Relaxed structures from a DFT study of interstitial Ta in MoSe2 (P63/mmc)

They can include metastable forms and reference structures, such as a clean host or a free molecule. Learned potentials proposed many of the starting structures, and made any amorphous part.

A periodic cell (Mo18Se36Ta, charge +3, atomic moments summing to 1.6 μB), relaxed in r2SCAN+rVV10:
55
Lattice="9.916 0 0 4.958 8.5875 0 0 0 13.0926" pbc="T T T"
Se 4.957 0.919 1.646
Se 3.303 3.785 1.642
Se 6.616 3.787 1.63
Se 9.918 3.802 1.647
Se 8.28 6.64 1.65
Se 11.561 6.643 1.65
Se 1.678 0.935 1.678
Se 8.234 0.951 1.665
Se 4.97 6.615 1.661
Mo 3.32 1.884 3.301
Mo 6.587 1.886 3.298
Mo 9.91 1.903 3.317
Mo 4.955 4.713 3.294
Mo 8.256 4.731 3.307
Mo 11.568 4.734 3.309
Mo 6.632 7.579 3.32
Mo 9.915 7.6 3.312
Mo 13.2 7.586 3.31
Se 1.662 0.926 4.961
Se 4.962 0.931 4.971
Se 8.255 0.927 4.959
Se 3.315 3.784 4.968
Se 6.602 3.781 4.967
Se 9.917 3.792 4.974
Se 4.958 6.636 4.959
Se 8.269 6.641 4.977
Se 11.576 6.649 4.974
Se 3.301 1.904 8.104
Se 6.605 1.91 8.101
Se 9.915 1.915 8.119
Se 4.957 4.76 8.104
Se 8.271 4.771 8.113
Se 11.556 4.766 8.111
Se 6.619 7.624 8.119
Se 9.91 7.619 8.109
Se 13.211 7.624 8.118
Mo 1.675 0.966 9.766
Mo 4.96 0.952 9.767
Mo 8.242 0.972 9.758
Mo 3.306 3.818 9.77
Mo 6.617 3.82 9.772
Mo 9.917 3.837 9.786
Mo 4.964 6.649 9.761
Mo 8.285 6.665 9.782
Mo 11.552 6.667 9.778
Se 3.313 1.909 11.428
Se 6.595 1.911 11.429
Se 9.907 1.93 11.418
Se 4.956 4.75 11.432
Se 8.257 4.763 11.45
Se 11.57 4.766 11.437
Se 6.638 7.607 11.415
Se 9.916 7.632 11.433
Se 13.195 7.617 11.398
Ta 4.951 8.565 13.089

A periodic cell (Mo18Se36Ta, charge +1), relaxed in r2SCAN+rVV10:
55
Lattice="9.916 0 0 4.958 8.5875 0 0 0 13.0926" pbc="T T T"
Ta 0.119 0.144 0.58
Se 2.071 1.131 1.442
Se 4.895 6.514 1.527
Se 8.024 1.011 1.554
Se 11.527 6.664 1.643
Se 5.004 1.016 1.733
Se 3.373 3.85 1.717
Se 6.622 3.839 1.669
Se 9.947 3.798 1.666
Se 8.29 6.696 1.653
Mo 9.981 1.757 3.203
Mo 13.192 7.648 3.245
Mo 6.586 7.77 3.204
Mo 8.252 4.765 3.317
Mo 11.606 4.787 3.322
Mo 9.933 7.653 3.325
Mo 3.385 1.985 3.429
Mo 6.608 2 3.401
Mo 5.023 4.755 3.386
Se 8.328 0.966 4.928
Se 9.94 3.754 4.901
Se 8.223 6.725 4.91
Se 5.003 6.772 4.905
Se 1.672 0.977 4.957
Se 11.599 6.704 4.963
Se 5.009 0.957 5.059
Se 3.333 3.897 5.053
Se 6.667 3.871 5.061
Se 3.298 1.903 8.198
Se 6.607 1.911 8.196
Se 9.921 1.918 8.23
Se 4.96 4.765 8.197
Se 8.286 4.784 8.229
Se 11.547 4.772 8.22
Se 6.619 7.632 8.224
Se 9.91 7.611 8.219
Se 13.202 7.621 8.198
Mo 8.251 0.944 9.848
Mo 1.665 0.955 9.877
Mo 4.962 0.951 9.854
Mo 3.301 3.821 9.854
Mo 6.623 3.822 9.864
Mo 9.921 3.827 9.903
Mo 4.947 6.678 9.85
Mo 8.268 6.684 9.897
Mo 11.567 6.677 9.886
Se 3.328 1.919 11.508
Se 6.605 1.906 11.512
Se 9.891 1.852 11.544
Se 4.957 4.763 11.51
Se 8.252 4.768 11.55
Se 11.58 4.768 11.543
Se 9.918 7.641 11.54
Se 13.246 7.645 11.527
Se 6.555 7.636 11.552

A periodic cell (Mo18Se36Ta, charge +1, atomic moments summing to 1.5 μB), relaxed in r2SCAN+rVV10:
55
Lattice="9.916 0 0 4.958 8.5875 0 0 0 13.0926" pbc="T T T"
Se 4.956 0.956 1.661
Se 8.282 0.971 1.74
Se 3.305 3.818 1.663
Se 6.614 3.822 1.657
Se 9.918 3.824 1.668
Se 4.971 6.687 1.736
Se 8.267 6.683 1.671
Se 11.572 6.686 1.676
Se 1.629 0.953 1.752
Mo 3.324 1.916 3.324
Mo 6.584 1.919 3.325
Mo 4.954 4.748 3.326
Mo 8.274 4.779 3.331
Mo 11.562 4.772 3.331
Mo 9.912 7.636 3.331
Mo 9.903 1.975 3.401
Mo 6.646 7.597 3.394
Mo 13.195 7.616 3.38
Se 1.667 0.966 5.009
Se 4.96 0.964 4.99
Se 8.241 0.968 5.012
Se 3.31 3.814 4.986
Se 6.609 3.818 4.982
Se 9.919 3.862 5.021
Se 4.955 6.656 5.01
Se 8.296 6.67 5.019
Se 11.551 6.674 5.008
Se 3.322 1.913 8.079
Se 6.578 1.918 8.067
Se 9.918 1.931 8.076
Se 4.954 4.725 8.065
Se 8.264 4.77 8.104
Se 11.563 4.773 8.1
Se 6.633 7.62 8.074
Se 9.914 7.623 8.096
Se 13.206 7.621 8.077
Mo 1.679 0.971 9.706
Mo 8.227 0.99 9.692
Mo 4.971 6.613 9.685
Mo 4.961 0.952 9.755
Mo 3.311 3.815 9.755
Mo 6.599 3.809 9.755
Mo 9.919 3.84 9.76
Mo 8.29 6.669 9.761
Mo 11.55 6.671 9.762
Se 9.902 1.9 11.35
Se 6.592 7.617 11.347
Se 13.245 7.635 11.334
Se 3.302 1.901 11.41
Se 6.606 1.904 11.415
Se 4.955 4.764 11.418
Se 8.26 4.765 11.43
Se 11.568 4.769 11.423
Se 9.917 7.631 11.425
Ta 9.915 0 13.089

A periodic cell (Mo18Se36Ta, charge +1, atomic moments summing to 3.3 μB), relaxed in r2SCAN+rVV10:
55
Lattice="9.916 0 0 4.958 8.5875 0 0 0 13.0926" pbc="T T T"
Se 4.967 0.966 1.686
Se 8.265 0.958 1.736
Se 3.314 3.825 1.685
Se 6.612 3.823 1.683
Se 9.918 3.825 1.69
Se 4.958 6.685 1.734
Se 8.268 6.683 1.69
Se 11.568 6.685 1.697
Se 1.643 0.953 1.751
Mo 3.323 1.921 3.34
Mo 8.263 4.774 3.348
Mo 11.568 4.765 3.349
Mo 6.597 1.919 3.358
Mo 9.904 1.941 3.393
Mo 4.956 4.755 3.358
Mo 6.633 7.609 3.393
Mo 9.906 7.64 3.351
Mo 13.2 7.624 3.394
Se 1.67 0.968 5.019
Se 4.96 0.967 5.01
Se 8.251 0.967 5.036
Se 3.311 3.817 5.011
Se 6.607 3.819 5.011
Se 9.918 3.846 5.024
Se 4.96 6.67 5.034
Se 8.285 6.671 5.028
Se 11.549 6.673 5.022
Se 6.623 7.62 8.05
Se 3.324 1.915 8.065
Se 6.588 1.916 8.058
Se 9.914 1.918 8.053
Se 4.955 4.742 8.062
Se 8.266 4.768 8.075
Se 11.562 4.77 8.074
Se 9.913 7.62 8.076
Se 13.203 7.62 8.067
Mo 4.968 0.948 9.736
Mo 1.674 0.963 9.692
Mo 8.24 0.978 9.693
Mo 3.306 3.823 9.738
Mo 6.611 3.813 9.738
Mo 9.917 3.832 9.728
Mo 4.969 6.647 9.693
Mo 8.276 6.668 9.729
Mo 11.551 6.666 9.746
Se 13.23 7.635 11.335
Se 3.306 1.903 11.389
Se 6.606 1.904 11.396
Se 9.915 1.902 11.352
Se 4.955 4.762 11.396
Se 8.261 4.765 11.403
Se 11.56 4.762 11.401
Se 6.608 7.63 11.35
Se 9.906 7.622 11.401
Ta 9.915 0 13.089

A periodic cell (Mo18Se36Ta, charge -1), relaxed in r2SCAN+rVV10:
55
Lattice="9.916 0 0 4.958 8.5875 0 0 0 13.0926" pbc="T T T"
Ta 2.914 1.688 0.824
Se 0.922 0.53 1.143
Se 5.076 0.917 1.627
Se 6.623 3.823 1.649
Se 9.946 3.83 1.623
Se 3.329 3.937 1.639
Se 8.289 6.698 1.621
Se 11.593 6.692 1.626
Se 8.139 0.998 1.721
Se 4.937 6.546 1.719
Mo 9.938 1.904 3.235
Mo 6.62 7.657 3.236
Mo 8.281 4.778 3.293
Mo 11.571 4.827 3.314
Mo 9.965 7.609 3.311
Mo 13.198 7.614 3.329
Mo 3.528 2.034 3.406
Mo 6.599 1.998 3.417
Mo 5.031 4.713 3.415
Se 1.745 1.011 4.837
Se 9.953 3.794 4.927
Se 8.263 6.723 4.923
Se 8.336 0.977 4.962
Se 5.023 6.727 4.961
Se 11.583 6.693 4.999
Se 5.037 0.91 5.059
Se 3.304 3.906 5.058
Se 6.712 3.87 5.061
Se 3.31 1.911 8.142
Se 6.624 1.918 8.109
Se 9.925 1.91 8.115
Se 4.979 4.779 8.11
Se 8.275 4.775 8.126
Se 11.562 4.777 8.112
Se 6.616 7.636 8.119
Se 9.926 7.623 8.11
Se 13.22 7.634 8.117
Mo 1.639 0.948 9.785
Mo 4.998 0.933 9.76
Mo 8.267 0.963 9.771
Mo 6.623 3.821 9.779
Mo 9.93 3.82 9.782
Mo 3.311 3.865 9.759
Mo 4.964 6.683 9.773
Mo 8.277 6.689 9.78
Mo 11.57 6.677 9.774
Se 3.33 1.926 11.422
Se 6.616 1.908 11.435
Se 9.907 1.919 11.426
Se 4.963 4.778 11.433
Se 8.272 4.776 11.445
Se 11.58 4.775 11.445
Se 6.616 7.616 11.423
Se 9.928 7.638 11.441
Se 13.223 7.637 11.437

A periodic cell (Mo18Se36Ta, charge -1, atomic moments summing to 1.6 μB), relaxed in r2SCAN+rVV10:
55
Lattice="9.916 0 0 4.958 8.5875 0 0 0 13.0926" pbc="T T T"
Ta 2.938 1.704 0.784
Se 0.953 0.548 1.21
Se 5.091 0.916 1.605
Se 9.941 3.83 1.64
Se 3.338 3.979 1.577
Se 8.287 6.695 1.639
Se 11.588 6.692 1.643
Se 8.136 0.992 1.721
Se 6.626 3.824 1.657
Se 4.928 6.548 1.722
Mo 9.93 1.888 3.244
Mo 6.604 7.647 3.25
Mo 8.276 4.778 3.305
Mo 11.582 4.803 3.317
Mo 9.95 7.624 3.321
Mo 13.199 7.616 3.337
Mo 3.517 2.032 3.392
Mo 6.599 2.005 3.421
Mo 5.035 4.706 3.421
Se 1.749 1.008 4.837
Se 9.956 3.793 4.934
Se 8.266 6.72 4.94
Se 8.332 0.978 4.971
Se 3.311 3.894 5.049
Se 5.017 6.719 4.972
Se 11.577 6.683 4.989
Se 5.028 0.923 5.052
Se 6.714 3.87 5.07
Se 3.309 1.911 8.132
Se 6.631 1.917 8.109
Se 9.92 1.909 8.116
Se 4.978 4.783 8.108
Se 8.273 4.778 8.123
Se 11.556 4.781 8.107
Se 6.612 7.638 8.116
Se 9.923 7.623 8.109
Se 13.218 7.629 8.117
Mo 3.31 3.867 9.746
Mo 1.64 0.944 9.779
Mo 5.001 0.936 9.753
Mo 8.271 0.953 9.774
Mo 6.627 3.824 9.779
Mo 9.924 3.823 9.779
Mo 4.963 6.684 9.774
Mo 8.273 6.691 9.777
Mo 11.568 6.678 9.776
Se 3.344 1.925 11.397
Se 6.62 1.906 11.429
Se 9.911 1.919 11.428
Se 4.962 4.774 11.426
Se 8.27 4.777 11.445
Se 11.575 4.772 11.438
Se 6.618 7.622 11.429
Se 9.923 7.637 11.439
Se 13.22 7.628 11.441

A periodic cell (Mo18Se36Ta, charge -3), relaxed in r2SCAN+rVV10:
55
Lattice="9.916 0 0 4.958 8.5875 0 0 0 13.0926" pbc="T T T"
Ta 3.204 1.336 0.573
Se 1.081 0.825 1.395
Se 3.31 3.652 1.569
Se 8.281 6.798 1.623
Se 5.243 0.914 1.696
Se 6.639 3.849 1.677
Se 9.902 3.853 1.67
Se 4.925 6.619 1.675
Se 11.609 6.645 1.665
Se 8.204 1.009 1.758
Mo 4.973 4.721 3.342
Mo 11.563 4.739 3.332
Mo 8.268 4.839 3.332
Mo 13.217 7.608 3.341
Mo 6.555 7.704 3.275
Mo 3.434 1.853 3.423
Mo 6.633 2.007 3.449
Mo 9.864 1.986 3.393
Mo 10.005 7.634 3.359
Se 1.673 1.007 4.947
Se 8.246 6.775 4.945
Se 3.311 3.811 4.991
Se 6.646 3.929 5.043
Se 9.906 3.888 5.012
Se 11.604 6.649 5.006
Se 4.989 6.691 4.96
Se 5.03 0.939 5.079
Se 8.284 0.949 5.05
Se 3.305 1.918 8.102
Se 6.644 1.937 8.08
Se 9.9 1.914 8.085
Se 4.979 4.797 8.082
Se 8.267 4.785 8.124
Se 11.555 4.792 8.088
Se 6.603 7.624 8.077
Se 9.913 7.599 8.072
Se 13.218 7.62 8.111
Mo 1.611 0.922 9.728
Mo 5.016 0.909 9.695
Mo 3.312 3.903 9.719
Mo 8.268 0.954 9.755
Mo 6.601 3.843 9.761
Mo 9.942 3.819 9.762
Mo 4.983 6.685 9.763
Mo 8.251 6.728 9.772
Mo 11.547 6.678 9.756
Se 3.327 1.927 11.306
Se 6.601 1.905 11.404
Se 9.917 1.903 11.408
Se 4.956 4.787 11.431
Se 8.27 4.782 11.414
Se 11.576 4.78 11.432
Se 13.214 7.633 11.426
Se 6.639 7.682 11.476
Se 9.892 7.684 11.454

A periodic cell (Mo18Se36Ta, charge -3, atomic moments summing to 1.4 μB), relaxed in r2SCAN+rVV10:
55
Lattice="9.916 0 0 4.958 8.5875 0 0 0 13.0926" pbc="T T T"
Se 1.641 0.943 1.726
Se 8.285 0.94 1.735
Se 4.964 0.968 1.682
Se 3.306 3.829 1.652
Se 6.606 3.815 1.676
Se 9.916 3.824 1.662
Se 4.953 6.706 1.727
Se 8.266 6.681 1.651
Se 11.568 6.681 1.678
Mo 3.32 1.952 3.344
Mo 8.273 4.797 3.333
Mo 11.572 4.764 3.335
Mo 9.892 7.621 3.34
Mo 6.607 1.914 3.364
Mo 9.913 1.969 3.396
Mo 4.941 4.747 3.357
Mo 6.676 7.592 3.396
Mo 13.177 7.614 3.406
Se 1.673 0.965 5.017
Se 4.956 0.964 5.001
Se 8.261 0.964 5.042
Se 3.306 3.825 5.02
Se 6.612 3.821 4.999
Se 9.915 3.86 5.021
Se 4.967 6.671 5.026
Se 8.293 6.663 5.042
Se 11.532 6.662 5.025
Se 6.582 1.925 8.041
Se 6.613 7.624 8.044
Se 3.342 1.925 8.063
Se 9.912 1.914 8.066
Se 4.96 4.728 8.066
Se 8.26 4.77 8.085
Se 11.57 4.758 8.066
Se 9.916 7.626 8.084
Se 13.203 7.623 8.07
Mo 1.705 0.966 9.686
Mo 4.982 0.97 9.746
Mo 8.193 1 9.689
Mo 9.929 3.843 9.728
Mo 4.968 6.618 9.691
Mo 11.551 6.635 9.739
Mo 8.263 6.677 9.722
Mo 3.306 3.82 9.752
Mo 6.602 3.788 9.753
Se 13.225 7.641 11.349
Se 3.31 1.907 11.412
Se 6.609 1.907 11.439
Se 9.925 1.885 11.36
Se 4.96 4.763 11.425
Se 8.266 4.774 11.409
Se 11.566 4.758 11.43
Se 6.591 7.647 11.36
Se 9.91 7.62 11.402
Ta 14.848 8.584 13.083

A periodic cell (Mo18Se36Ta, charge +5), relaxed in r2SCAN+rVV10:
55
Lattice="9.916 0 0 4.958 8.5875 0 0 0 13.0926" pbc="T T T"
Ta 9.911 0.013 0.03
Se 1.745 1.004 1.548
Se 8.163 1.016 1.535
Se 4.963 6.575 1.537
Se 4.955 0.961 1.59
Se 3.306 3.819 1.585
Se 6.615 3.824 1.566
Se 9.923 3.857 1.569
Se 8.297 6.673 1.573
Se 11.541 6.67 1.578
Mo 3.323 1.923 3.243
Mo 6.586 1.93 3.237
Mo 9.911 1.922 3.181
Mo 4.961 4.741 3.237
Mo 8.252 4.767 3.234
Mo 11.574 4.769 3.243
Mo 6.621 7.623 3.19
Mo 9.915 7.644 3.247
Mo 13.21 7.629 3.188
Se 1.634 0.95 4.859
Se 4.963 0.968 4.919
Se 8.279 0.955 4.857
Se 3.313 3.822 4.917
Se 6.611 3.82 4.917
Se 9.915 3.798 4.881
Se 4.96 6.696 4.86
Se 8.244 6.69 4.889
Se 11.596 6.698 4.891
Se 3.279 1.889 8.191
Se 6.63 1.895 8.196
Se 9.912 1.895 8.226
Se 4.959 4.783 8.196
Se 8.266 4.77 8.174
Se 11.557 4.768 8.172
Se 6.599 7.632 8.223
Se 9.91 7.615 8.173
Se 13.235 7.637 8.224
Mo 4.958 0.944 9.839
Mo 3.299 3.819 9.84
Mo 6.622 3.821 9.85
Mo 11.555 6.666 9.848
Mo 1.666 0.958 9.89
Mo 8.253 0.963 9.893
Mo 9.913 3.844 9.854
Mo 4.963 6.659 9.888
Mo 8.282 6.661 9.853
Se 3.331 1.917 11.504
Se 6.577 1.914 11.509
Se 4.952 4.733 11.511
Se 8.256 4.765 11.52
Se 11.57 4.768 11.502
Se 9.917 7.627 11.497
Se 13.155 7.584 11.54
Se 9.915 1.999 11.551
Se 6.68 7.581 11.552

A periodic cell (Mo18Se36Ta, charge -2, atomic moments summing to 0.8 μB), relaxed in r2SCAN+rVV10:
55
Lattice="9.916 0 0 4.958 8.5875 0 0 0 13.0926" pbc="T T T"
Ta 2.945 1.713 0.806
Se 0.958 0.547 1.173
Se 5.084 0.903 1.605
Se 9.937 3.823 1.637
Se 3.329 3.981 1.589
Se 8.28 6.694 1.637
Se 11.593 6.694 1.629
Se 8.14 0.996 1.728
Se 6.616 3.821 1.651
Se 4.936 6.55 1.723
Mo 9.951 1.885 3.243
Mo 6.612 7.668 3.249
Mo 8.268 4.771 3.302
Mo 11.574 4.82 3.313
Mo 9.959 7.609 3.318
Mo 13.2 7.614 3.334
Mo 3.553 2.049 3.409
Mo 6.577 1.992 3.417
Mo 5.014 4.704 3.416
Se 1.768 1.02 4.843
Se 9.951 3.788 4.927
Se 8.259 6.717 4.932
Se 8.333 0.981 4.96
Se 5.021 6.722 4.965
Se 11.58 6.687 4.997
Se 5.032 0.901 5.064
Se 3.297 3.905 5.06
Se 6.704 3.864 5.065
Se 3.311 1.912 8.138
Se 6.63 1.918 8.111
Se 9.918 1.911 8.112
Se 4.982 4.781 8.11
Se 8.275 4.779 8.122
Se 11.555 4.781 8.107
Se 6.614 7.634 8.111
Se 9.926 7.623 8.108
Se 13.216 7.629 8.112
Mo 3.305 3.872 9.747
Mo 1.636 0.939 9.776
Mo 5 0.93 9.755
Mo 8.271 0.948 9.772
Mo 6.633 3.826 9.779
Mo 9.925 3.825 9.781
Mo 4.96 6.686 9.772
Mo 8.275 6.692 9.778
Mo 11.569 6.676 9.774
Se 3.329 1.92 11.426
Se 6.619 1.907 11.431
Se 9.912 1.918 11.425
Se 4.962 4.774 11.425
Se 8.273 4.781 11.446
Se 11.578 4.772 11.442
Se 6.617 7.621 11.427
Se 9.925 7.64 11.441
Se 13.221 7.63 11.444

A periodic cell (Mo18Se36Ta, charge -2, atomic moments summing to 2.5 μB), relaxed in r2SCAN+rVV10:
55
Lattice="9.916 0 0 4.958 8.5875 0 0 0 13.0926" pbc="T T T"
Ta 2.944 1.725 0.801
Se 0.946 0.532 1.17
Se 5.111 0.899 1.562
Se 9.942 3.825 1.642
Se 3.338 3.998 1.581
Se 8.283 6.697 1.645
Se 11.582 6.692 1.646
Se 8.135 0.99 1.724
Se 6.623 3.823 1.659
Se 4.926 6.545 1.728
Mo 9.949 1.874 3.231
Mo 6.601 7.663 3.244
Mo 8.273 4.775 3.306
Mo 11.579 4.804 3.321
Mo 9.948 7.63 3.323
Mo 13.196 7.613 3.337
Mo 3.521 2.039 3.402
Mo 6.589 2.004 3.422
Mo 5.037 4.703 3.432
Se 1.756 1.01 4.843
Se 9.953 3.785 4.931
Se 8.261 6.719 4.938
Se 8.337 0.979 4.963
Se 5.019 6.724 4.972
Se 11.571 6.684 4.99
Se 5.027 0.923 5.056
Se 3.307 3.898 5.057
Se 6.717 3.867 5.073
Se 3.309 1.911 8.136
Se 6.628 1.919 8.113
Se 9.91 1.919 8.105
Se 4.978 4.78 8.113
Se 8.273 4.776 8.119
Se 11.557 4.783 8.113
Se 6.617 7.62 8.105
Se 9.923 7.622 8.115
Se 13.22 7.632 8.119
Mo 1.624 0.931 9.751
Mo 5.003 0.937 9.758
Mo 8.272 0.957 9.774
Mo 6.633 3.827 9.783
Mo 9.918 3.833 9.78
Mo 3.313 3.868 9.755
Mo 4.966 6.685 9.772
Mo 8.275 6.676 9.779
Mo 11.573 6.681 9.778
Se 3.319 1.911 11.433
Se 6.618 1.91 11.431
Se 9.922 1.923 11.418
Se 4.965 4.773 11.428
Se 11.576 4.773 11.44
Se 6.623 7.626 11.418
Se 9.924 7.633 11.437
Se 13.226 7.633 11.44
Se 8.271 4.776 11.452

A periodic cell (Mo18Se36Ta, atomic moments summing to 0.8 μB), relaxed in r2SCAN+rVV10:
55
Lattice="9.916 0 0 4.958 8.5875 0 0 0 13.0926" pbc="T T T"
Ta 2.907 1.673 0.809
Se 0.908 0.528 1.161
Se 5.079 0.93 1.63
Se 9.949 3.836 1.627
Se 3.34 3.927 1.635
Se 8.296 6.701 1.623
Se 11.589 6.689 1.637
Se 8.13 0.998 1.72
Se 6.632 3.828 1.652
Se 4.93 6.541 1.719
Mo 9.929 1.9 3.231
Mo 6.614 7.649 3.23
Mo 8.289 4.785 3.295
Mo 11.58 4.809 3.314
Mo 9.957 7.623 3.313
Mo 13.196 7.615 3.332
Mo 3.495 2.016 3.393
Mo 6.611 2.016 3.423
Mo 5.051 4.713 3.421
Se 1.729 0.999 4.839
Se 9.958 3.795 4.929
Se 8.267 6.728 4.927
Se 8.337 0.978 4.968
Se 3.318 3.896 5.049
Se 5.023 6.728 4.964
Se 11.581 6.687 4.99
Se 5.034 0.929 5.05
Se 6.723 3.879 5.069
Se 3.31 1.91 8.139
Se 6.624 1.916 8.11
Se 9.924 1.909 8.118
Se 4.974 4.781 8.11
Se 8.273 4.776 8.127
Se 11.564 4.779 8.112
Se 6.615 7.638 8.12
Se 9.924 7.626 8.112
Se 13.221 7.633 8.12
Mo 1.64 0.947 9.784
Mo 5 0.939 9.762
Mo 8.269 0.962 9.774
Mo 6.62 3.821 9.779
Mo 9.929 3.823 9.78
Mo 3.314 3.862 9.761
Mo 4.965 6.683 9.775
Mo 8.276 6.689 9.779
Mo 11.571 6.68 9.778
Se 3.34 1.928 11.393
Se 6.62 1.907 11.434
Se 9.906 1.922 11.426
Se 4.963 4.779 11.434
Se 8.271 4.774 11.442
Se 11.576 4.777 11.442
Se 6.618 7.616 11.425
Se 9.927 7.633 11.441
Se 13.222 7.634 11.438

A periodic cell (Mo18Se36Ta, atomic moments summing to 2.4 μB), relaxed in r2SCAN+rVV10:
55
Lattice="9.916 0 0 4.958 8.5875 0 0 0 13.0926" pbc="T T T"
Ta 2.984 1.775 0.661
Se 1.106 0.614 1.421
Se 5.095 0.922 1.625
Se 3.356 3.998 1.643
Se 8.197 0.971 1.715
Se 6.637 3.831 1.715
Se 9.936 3.822 1.68
Se 4.944 6.61 1.722
Se 8.278 6.682 1.682
Se 11.585 6.694 1.696
Mo 9.882 1.906 3.329
Mo 8.291 4.777 3.349
Mo 6.601 7.581 3.343
Mo 6.612 1.936 3.398
Mo 3.479 2.021 3.361
Mo 4.997 4.76 3.412
Mo 11.575 4.784 3.355
Mo 9.923 7.634 3.352
Mo 13.218 7.628 3.37
Se 1.745 1.002 4.874
Se 4.993 0.941 5.042
Se 8.292 0.965 5.027
Se 9.946 3.81 4.998
Se 3.313 3.864 5.048
Se 4.979 6.699 5.04
Se 8.285 6.693 5.004
Se 11.566 6.685 5.014
Se 6.676 3.842 5.052
Se 3.307 1.909 8.087
Se 6.64 1.916 8.07
Se 9.918 1.905 8.089
Se 4.984 4.79 8.068
Se 8.267 4.771 8.101
Se 11.543 4.779 8.071
Se 6.611 7.635 8.089
Se 9.916 7.608 8.07
Se 13.218 7.63 8.096
Mo 1.641 0.948 9.747
Mo 5.011 0.93 9.702
Mo 6.615 3.818 9.748
Mo 3.313 3.877 9.699
Mo 4.968 6.685 9.749
Mo 11.563 6.675 9.746
Mo 8.273 0.959 9.75
Mo 9.927 3.814 9.755
Mo 8.27 6.691 9.753
Se 3.366 1.942 11.3
Se 6.61 1.897 11.398
Se 9.919 1.908 11.416
Se 4.952 4.774 11.396
Se 8.262 4.769 11.411
Se 11.579 4.765 11.405
Se 6.613 7.63 11.411
Se 9.919 7.639 11.405
Se 13.214 7.627 11.406

A periodic cell (Mo18Se36Ta, charge +2, atomic moments summing to 2.4 μB), relaxed in r2SCAN+rVV10:
55
Lattice="9.916 0 0 4.958 8.5875 0 0 0 13.0926" pbc="T T T"
Se 1.654 0.922 1.75
Se 4.96 0.922 1.668
Se 8.265 0.922 1.745
Se 3.306 3.787 1.667
Se 6.616 3.789 1.657
Se 9.918 3.782 1.682
Se 8.264 6.649 1.682
Se 11.572 6.649 1.687
Se 4.959 6.655 1.739
Mo 3.327 1.887 3.33
Mo 6.587 1.889 3.328
Mo 4.959 4.713 3.326
Mo 8.262 4.735 3.333
Mo 11.566 4.734 3.336
Mo 9.912 7.598 3.337
Mo 9.912 1.903 3.39
Mo 6.634 7.581 3.389
Mo 13.194 7.583 3.389
Se 1.677 0.934 5.013
Se 4.963 0.928 4.992
Se 8.241 0.934 5.015
Se 3.314 3.784 4.991
Se 6.607 3.783 4.989
Se 9.917 3.807 5.01
Se 4.959 6.622 5.014
Se 8.286 6.633 5.014
Se 11.547 6.633 5.014
Se 3.326 1.918 8.065
Se 6.588 1.918 8.065
Se 9.915 1.929 8.065
Se 4.956 4.744 8.069
Se 8.267 4.768 8.09
Se 11.559 4.767 8.088
Se 6.632 7.617 8.064
Se 9.911 7.623 8.086
Se 13.197 7.617 8.065
Mo 1.68 0.968 9.69
Mo 4.961 0.953 9.742
Mo 8.239 0.97 9.689
Mo 3.307 3.817 9.743
Mo 6.612 3.816 9.745
Mo 4.961 6.649 9.689
Mo 11.547 6.664 9.748
Mo 9.915 3.838 9.753
Mo 8.286 6.662 9.751
Se 9.914 1.895 11.34
Se 6.609 7.629 11.333
Se 13.22 7.629 11.329
Se 3.302 1.902 11.392
Se 6.61 1.903 11.396
Se 4.956 4.769 11.397
Se 8.257 4.762 11.422
Se 11.568 4.764 11.412
Se 9.914 7.63 11.41
Ta 4.957 8.569 13.085

A periodic cell (Mo18Se36Ta, charge +4, atomic moments summing to 0.8 μB), relaxed in r2SCAN+rVV10:
55
Lattice="9.916 0 0 4.958 8.5875 0 0 0 13.0926" pbc="T T T"
Se 1.72 0.918 1.627
Se 4.946 0.922 1.618
Se 8.198 0.984 1.585
Se 3.297 3.785 1.608
Se 6.607 3.79 1.6
Se 9.916 3.811 1.606
Se 5.01 6.59 1.611
Se 8.288 6.636 1.618
Se 11.547 6.638 1.609
Mo 9.911 1.89 3.246
Mo 13.214 7.597 3.23
Mo 3.317 1.893 3.276
Mo 6.58 1.89 3.265
Mo 4.947 4.709 3.265
Mo 8.254 4.73 3.273
Mo 11.57 4.733 3.272
Mo 6.641 7.576 3.291
Mo 9.913 7.603 3.281
Se 1.647 0.926 4.921
Se 4.958 0.934 4.943
Se 8.263 0.921 4.897
Se 3.306 3.789 4.944
Se 6.597 3.78 4.938
Se 9.915 3.771 4.924
Se 4.948 6.645 4.912
Se 8.273 6.637 4.949
Se 11.595 6.661 4.921
Se 6.601 1.914 8.129
Se 8.277 4.771 8.141
Se 11.566 4.762 8.136
Se 9.915 7.616 8.136
Se 3.279 1.891 8.157
Se 9.926 1.906 8.166
Se 4.959 4.78 8.154
Se 6.611 7.63 8.181
Se 13.226 7.625 8.158
Mo 4.96 0.948 9.797
Mo 1.661 0.955 9.846
Mo 8.233 0.975 9.787
Mo 3.304 3.818 9.807
Mo 6.62 3.821 9.805
Mo 9.926 3.842 9.815
Mo 4.963 6.661 9.832
Mo 8.293 6.662 9.815
Mo 11.557 6.658 9.803
Se 3.327 1.912 11.469
Se 6.586 1.915 11.46
Se 9.866 1.957 11.469
Se 4.957 4.74 11.472
Se 8.266 4.761 11.479
Se 11.577 4.766 11.471
Se 6.672 7.572 11.494
Se 9.928 7.629 11.46
Se 13.155 7.633 11.451
Ta 4.954 8.568 13.091
